Relaxed structures: Zr3ScN4

In Zr3ScN4, one N atom in 16 (next to 2 Sc and 4 Zr) was replaced by B, C or O. All runs used one cell of 32 atoms, in which the atoms and the lattice relaxed.

Zr3ScN4 (Pm-3m), relaxed in PBE (VASP):
{"group": "Pm-3m", "cell": {"a": 4.575}, "sites": [["N", "1b", 0.5, 0.5, 0.5], ["N", "3d", 0, 0, 0.5], ["Sc", "1a", 0, 0, 0], ["Zr", "3c", 0, 0.5, 0.5]]}

B substituting for N (next to 2 Sc and 4 Zr) in Zr3ScN4 (Pm-3m), 1 in 16, relaxed in PBE (VASP):
{"group": "I4/mmm", "cell": {"a": 9.195, "c": 9.18}, "sites": [["B", "2b", 0, 0, 0.5], ["N", "2a", 0, 0, 0], ["N", "4c", 0, 0.5, 0], ["N", "8h", 0.2482, 0.2482, 0], ["N", "16n", 0, 0.2525, 0.2476], ["Sc", "4d", 0, 0.5, 0.25], ["Sc", "4e", 0, 0, 0.2476], ["Zr", "8f", 0.25, 0.25, 0.25], ["Zr", "8i", 0, 0.2506, 0], ["Zr", "8j", 0, 0.25, 0.5]]}

C substituting for N (next to 2 Sc and 4 Zr) in Zr3ScN4 (Pm-3m), 1 in 16, relaxed in PBE (VASP):
{"group": "I4/mmm", "cell": {"a": 9.168, "c": 9.164}, "sites": [["C", "2b", 0, 0, 0.5], ["N", "2a", 0, 0, 0], ["N", "4c", 0, 0.5, 0], ["N", "8h", 0.2493, 0.2493, 0], ["N", "16n", 0, 0.2512, 0.2489], ["Sc", "4d", 0, 0.5, 0.25], ["Sc", "4e", 0, 0, 0.2501], ["Zr", "8f", 0.25, 0.25, 0.25], ["Zr", "8i", 0, 0.2502, 0], ["Zr", "8j", 0, 0.2478, 0.5]]}

O substituting for N (next to 2 Sc and 4 Zr) in Zr3ScN4 (Pm-3m), 1 in 16, relaxed in PBE (VASP):
{"group": "I4/mmm", "cell": {"a": 9.154, "c": 9.149}, "sites": [["N", "2a", 0, 0, 0], ["N", "4c", 0, 0.5, 0], ["N", "8h", 0.2491, 0.2491, 0.5], ["N", "16n", 0, 0.2488, 0.2513], ["O", "2b", 0, 0, 0.5], ["Sc", "4d", 0, 0.5, 0.25], ["Sc", "4e", 0, 0, 0.2456], ["Zr", "8f", 0.25, 0.25, 0.25], ["Zr", "8i", 0, 0.2498, 0], ["Zr", "8j", 0, 0.2585, 0.5]]}
